Relaxed structures: Y2OsNiGe4

In Y2OsNiGe4, a fraction x of the Ge atoms was replaced by Si. Every composition used one cell of 16 atoms with 8 of these sites, and the atoms and the lattice relaxed.

Y2OsNiGe4 (Pm), relaxed in r2SCAN:
{"group": "Pm", "cell": {"a": 4.145, "b": 4.236, "c": 8.703, "beta": 103.64}, "sites": [["Ge", "1a", 0.3651, 0, 0.7323], ["Ge", "1a", 0.6517, 0, 0.2919], ["Ge", "1b", 0.5608, 0.5, 0.1312], ["Ge", "1b", 0.8627, 0.5, 0.7244], ["Ni", "1b", 0.4315, 0.5, 0.8639], ["Os", "1a", 0.7865, 0, 0.5735], ["Y", "1a", 0.9957, 0, 0.9961], ["Y", "1b", 0.2171, 0.5, 0.4289]]}

Y2OsNiGe4 (Pm), relaxed in PBEsol:
{"group": "Pm", "cell": {"a": 4.083, "b": 4.224, "c": 8.678, "beta": 103.56}, "sites": [["Ge", "1a", 0.3665, 0, 0.7343], ["Ge", "1a", 0.6472, 0, 0.2896], ["Ge", "1b", 0.5639, 0.5, 0.132], ["Ge", "1b", 0.8626, 0.5, 0.7244], ["Ni", "1b", 0.4326, 0.5, 0.8652], ["Os", "1a", 0.7855, 0, 0.5717], ["Y", "1a", 0.9975, 0, 0.9968], ["Y", "1b", 0.2153, 0.5, 0.4283]]}

Y2OsNiGe4 (Pm), relaxed in HSE06 (doubtful: this method may have relaxed the cell to another structure than the given one):
{"group": "Pm", "cell": {"a": 4.187, "b": 4.163, "c": 8.719, "beta": 102.55}, "sites": [["Ge", "1a", 0.3122, 0, 0.7038], ["Ge", "1a", 0.6412, 0, 0.272], ["Ge", "1b", 0.1338, 0.5, 0.2743], ["Ge", "1b", 0.4719, 0.5, 0.8718], ["Ni", "1b", 0.5715, 0.5, 0.1368], ["Os", "1a", 0.2113, 0, 0.4252], ["Y", "1a", 0.0222, 0, 0.0073], ["Y", "1b", 0.7649, 0.5, 0.5665]]}

Y4Os2Ni2SiGe7 (Cm), relaxed in PBEsol:
{"group": "Cm", "cell": {"a": 8.111, "b": 8.429, "c": 8.661, "beta": 103.49}, "sites": [["Ge", "2a", 0.1749, 0, 0.7105], ["Ge", "2a", 0.1785, 0.5, 0.709], ["Ge", "2a", 0.3163, 0, 0.265], ["Ge", "4b", 0.0684, 0.2498, 0.2751], ["Ge", "4b", 0.2177, 0.2506, 0.8683], ["Ni", "4b", 0.2838, 0.2552, 0.1359], ["Os", "2a", 0.1014, 0, 0.4268], ["Os", "2a", 0.1123, 0.5, 0.4257], ["Si", "2a", 0.3181, 0.5, 0.2697], ["Y", "2a", 0.0002, 0, 0.0041], ["Y", "2a", 0.0023, 0.5, 0.0035], ["Y", "4b", 0.3925, 0.248, 0.5714]]}

Y4Os2Ni2SiGe7 (Cm), relaxed in HSE06 (doubtful: this method may have relaxed the cell to another structure than the given one):
{"group": "Cm", "cell": {"a": 8.316, "b": 8.309, "c": 8.701, "beta": 102.69}, "sites": [["Ge", "2a", 0.1586, 0, 0.7047], ["Ge", "2a", 0.1596, 0.5, 0.7016], ["Ge", "2a", 0.3193, 0, 0.2694], ["Ge", "4b", 0.0662, 0.2492, 0.2733], ["Ge", "4b", 0.2333, 0.2512, 0.8725], ["Ni", "4b", 0.2853, 0.256, 0.1386], ["Os", "2a", 0.1018, 0, 0.4248], ["Os", "2a", 0.1102, 0.5, 0.4217], ["Si", "2a", 0.3229, 0.5, 0.2777], ["Y", "2a", 0.0084, 0, 0.0074], ["Y", "2a", 0.0105, 0.5, 0.007], ["Y", "4b", 0.3841, 0.2495, 0.5662]]}

Y2OsNiSi2Ge2 (Pm), relaxed in r2SCAN:
{"group": "Pm", "cell": {"a": 4.101, "b": 4.14, "c": 8.645, "beta": 103.67}, "sites": [["Ge", "1b", 0.5662, 0.5, 0.1351], ["Ge", "1b", 0.8636, 0.5, 0.7273], ["Ni", "1b", 0.4316, 0.5, 0.864], ["Os", "1a", 0.7862, 0, 0.5719], ["Si", "1a", 0.3626, 0, 0.7256], ["Si", "1a", 0.65, 0, 0.2964], ["Y", "1a", 0.998, 0, 0.9974], ["Y", "1b", 0.2129, 0.5, 0.4244]]}

Y2OsNiSi2Ge2 (Pm), relaxed in PBEsol:
{"group": "Pm", "cell": {"a": 4.038, "b": 4.138, "c": 8.602, "beta": 103.54}, "sites": [["Ge", "1b", 0.5673, 0.5, 0.1361], ["Ge", "1b", 0.8637, 0.5, 0.7272], ["Ni", "1b", 0.4324, 0.5, 0.8651], ["Os", "1a", 0.7851, 0, 0.5703], ["Si", "1a", 0.3639, 0, 0.7284], ["Si", "1a", 0.6476, 0, 0.2931], ["Y", "1a", 0.9989, 0, 0.9986], ["Y", "1b", 0.2121, 0.5, 0.4234]]}

Y2OsNiSi3Ge (Pm), relaxed in r2SCAN:
{"group": "Pm", "cell": {"a": 4.086, "b": 4.033, "c": 8.71, "beta": 103.53}, "sites": [["Ge", "1b", 0.4351, 0.5, 0.8675], ["Ni", "1b", 0.5692, 0.5, 0.1373], ["Os", "1a", 0.2124, 0, 0.4255], ["Si", "1a", 0.3486, 0, 0.7007], ["Si", "1a", 0.6368, 0, 0.2737], ["Si", "1b", 0.1372, 0.5, 0.2741], ["Y", "1a", 0.0038, 0, 0.0061], ["Y", "1b", 0.7857, 0.5, 0.573]]}

Y2OsNiSi3Ge (Pm), relaxed in PBEsol:
{"group": "Pm", "cell": {"a": 4.028, "b": 4.029, "c": 8.658, "beta": 103.4}, "sites": [["Ge", "1b", 0.5649, 0.5, 0.133], ["Ni", "1b", 0.4312, 0.5, 0.8633], ["Os", "1a", 0.787, 0, 0.5733], ["Si", "1a", 0.3642, 0, 0.7285], ["Si", "1a", 0.6501, 0, 0.2963], ["Si", "1b", 0.8632, 0.5, 0.7267], ["Y", "1a", 0.9973, 0, 0.9961], ["Y", "1b", 0.2133, 0.5, 0.425]]}

Y2OsNiSi4 (Pm), relaxed in r2SCAN:
{"group": "Pm", "cell": {"a": 4.062, "b": 4.004, "c": 8.641, "beta": 103.59}, "sites": [["Ni", "1b", 0.565, 0.5, 0.131], ["Os", "1a", 0.2141, 0, 0.4273], ["Si", "1a", 0.3545, 0, 0.7079], ["Si", "1a", 0.6362, 0, 0.2718], ["Si", "1b", 0.1355, 0.5, 0.272], ["Si", "1b", 0.4333, 0.5, 0.8673], ["Y", "1a", 0.0003, 0, 0.0009], ["Y", "1b", 0.7902, 0.5, 0.5795]]}

Y2OsNiSi4 (Pm), relaxed in PBEsol:
{"group": "Pm", "cell": {"a": 4.001, "b": 3.996, "c": 8.602, "beta": 103.45}, "sites": [["Ni", "1b", 0.5648, 0.5, 0.1305], ["Os", "1a", 0.2147, 0, 0.4286], ["Si", "1a", 0.3558, 0, 0.7104], ["Si", "1a", 0.635, 0, 0.2696], ["Si", "1b", 0.1351, 0.5, 0.271], ["Si", "1b", 0.4329, 0.5, 0.8668], ["Y", "1a", 0.9991, 0, 0.9988], ["Y", "1b", 0.7915, 0.5, 0.5822]]}

Y2OsNiSi4 (Pm), relaxed in HSE06:
{"group": "Pm", "cell": {"a": 4.073, "b": 3.994, "c": 8.606, "beta": 103.68}, "sites": [["Ni", "1b", 0.5655, 0.5, 0.1327], ["Os", "1a", 0.2134, 0, 0.4258], ["Si", "1a", 0.3536, 0, 0.7059], ["Si", "1a", 0.6371, 0, 0.2733], ["Si", "1b", 0.1357, 0.5, 0.2729], ["Si", "1b", 0.4339, 0.5, 0.8689], ["Y", "1a", 0.0008, 0, 0.0019], ["Y", "1b", 0.7888, 0.5, 0.5765]]}
